Relaxed structures: MgLaNi2Ga2

One point defect at a time was put into MgLaNi2Ga2: Mg vacancy; Mg-on-Ni antisite; Ga vacancy. The perfect cell has 24 atoms. Its lattice was held, and the atoms relaxed.

A neutral Mg vacancy in MgLaNi2Ga2 (P-3m1), 24-atom cell, relaxed in r2SCAN:
{"group": "C2/m", "cell": {"a": 14.135, "b": 8.403, "c": 10.144, "beta": 134.16}, "sites": [["Ga", "4i", 0.0637, 0, 0.3273], ["Ga", "4i", 0.0646, 0.5, 0.3325], ["Ga", "8j", 0.1823, 0.2466, 0.1636], ["La", "4h", 0, 0.2507, 0.5], ["La", "4i", 0.2477, 0, 0.0007], ["Mg", "2b", 0, 0.5, 0], ["Mg", "4f", 0.25, 0.25, 0.5], ["Ni", "4i", 0.2354, 0, 0.3296], ["Ni", "4i", 0.2408, 0.5, 0.3338], ["Ni", "8j", 0.0126, 0.2471, 0.1648]]}

A neutral Mg vacancy in MgLaNi2Ga2 (P-3m1), 24-atom cell, relaxed in PBEsol:
{"group": "C2/m", "cell": {"a": 13.876, "b": 8.375, "c": 10.037, "beta": 133.73}, "sites": [["Ga", "4i", 0.0632, 0.5, 0.3325], ["Ga", "4i", 0.0633, 0, 0.3262], ["Ga", "8j", 0.1823, 0.2458, 0.1631], ["La", "4h", 0, 0.2495, 0.5], ["La", "4i", 0.2475, 0, 0], ["Mg", "2b", 0, 0.5, 0], ["Mg", "4f", 0.25, 0.25, 0.5], ["Ni", "4i", 0.2405, 0, 0.3313], ["Ni", "4i", 0.2439, 0.5, 0.3337], ["Ni", "8j", 0.0089, 0.2483, 0.1654]]}

A neutral Mg-on-Ni antisite in MgLaNi2Ga2 (P-3m1), 24-atom cell, relaxed in r2SCAN:
24
Lattice="-4.2013 0 -7.0673 4.2013 0 -7.0673 4.2013 -7.2768 0" pbc="T T T"
Ni 2.098 -1.218 -11.574
Mg 0 -0.057 -10.562
Mg 2.053 -3.611 -10.528
Ni 2.104 -6.052 -9.65
Ni 0 -2.433 -9.545
Ga 4.201 -4.856 -9.121
Ga -2.12 -1.195 -9.139
Ga 2.12 -1.195 -9.139
Ga 0 -4.878 -9.032
La 0 0.001 -7.178
La 2.171 -3.598 -7.081
La 6.231 -3.598 -7.081
La 4.201 -0.083 -7.054
Ga 2.262 -6.148 -5.032
Ga 6.141 -6.148 -5.032
Ga 4.201 -2.44 -4.951
Ga 0 -2.246 -5.029
Mg 0 -4.848 -4.818
Ni 2.103 -1.218 -4.507
Ni 4.201 -4.85 -4.429
Mg 2.148 -3.611 -3.461
Mg 0 0.001 -3.472
Ni 2.097 -6.052 -2.583
Ni 0 -2.435 -2.55

A neutral Mg-on-Ni antisite in MgLaNi2Ga2 (P-3m1), 24-atom cell, relaxed in PBEsol:
24
Lattice="-4.1876 0 -6.938 4.1876 0 -6.938 4.1876 -7.2532 0" pbc="T T T"
Ni 2.087 -1.213 -11.427
Mg 0 -0.042 -10.384
Mg 2.066 -3.602 -10.344
Ni 2.088 -6.029 -9.421
Ni 0 -2.434 -9.3
Ga 4.188 -4.849 -8.971
Ga -2.101 -1.188 -8.973
Ga 2.101 -1.188 -8.973
Ga 0 -4.862 -8.799
La 2.197 -3.568 -6.955
La 6.178 -3.568 -6.955
La 0 -0.002 -7.046
La 4.188 -0.124 -6.928
Ga 2.259 -6.12 -4.951
Ga 6.117 -6.12 -4.951
Mg 0 -4.836 -4.876
Ga 0 -2.245 -4.941
Ga 4.188 -2.438 -4.838
Ni 2.101 -1.213 -4.489
Ni 4.188 -4.832 -4.342
Mg 2.122 -3.602 -3.406
Mg 0 -0.005 -3.404
Ni 2.1 -6.029 -2.483
Ni 0 -2.422 -2.413

A neutral Ga vacancy in MgLaNi2Ga2 (P-3m1), 24-atom cell, relaxed in r2SCAN:
23
Lattice="-4.2013 0 -7.0673 4.2013 0 -7.0673 4.2013 -7.2768 0" pbc="T T T"
Ni 2.076 -1.235 -11.542
Mg 4.201 -7.074 -10.551
Mg 2.289 -3.748 -10.536
Ni 0 -2.426 -9.712
Ni 1.965 -6.158 -9.485
Ga 0 -4.792 -9.165
Ga -2.047 -1.255 -9.119
Ga 2.047 -1.255 -9.119
La 0 -7.245 -7.074
La 4.201 -7.213 -7.11
La 2.097 -3.675 -7.041
La 6.305 -3.675 -7.041
Ni 0 -4.842 -5.101
Ga 0 -2.373 -4.981
Ga 4.201 -2.418 -5.005
Ga 2.127 -6.089 -4.937
Ga 6.276 -6.089 -4.937
Ni 4.201 -4.819 -4.553
Ni 2.126 -1.235 -4.475
Mg 4.201 -7.266 -3.578
Mg 1.913 -3.748 -3.468
Ni 0 -2.241 -2.469
Ni 2.237 -6.158 -2.417

A neutral Ga vacancy in MgLaNi2Ga2 (P-3m1), 24-atom cell, relaxed in PBEsol:
23
Lattice="-4.1876 0 -6.938 4.1876 0 -6.938 4.1876 -7.2532 0" pbc="T T T"
Ni 2.071 -1.233 -11.388
Mg 4.188 -7.04 -10.355
Mg 2.288 -3.739 -10.352
Ni 0 -2.417 -9.502
Ni 1.979 -6.12 -9.225
Ga 0 -4.77 -8.986
Ga -2.037 -1.249 -8.948
Ga 2.037 -1.249 -8.948
La 4.188 -7.179 -6.976
La 0 -7.227 -6.95
La 2.117 -3.67 -6.929
La 6.259 -3.67 -6.929
Ni 0 -4.828 -5.051
Ga 2.122 -6.072 -4.854
Ga 6.253 -6.072 -4.854
Ga 0 -2.367 -4.914
Ga 4.188 -2.408 -4.928
Ni 4.188 -4.802 -4.528
Ni 2.116 -1.233 -4.45
Mg 4.188 -7.244 -3.487
Mg 1.899 -3.739 -3.414
Ni 0 -2.262 -2.352
Ni 2.208 -6.12 -2.287
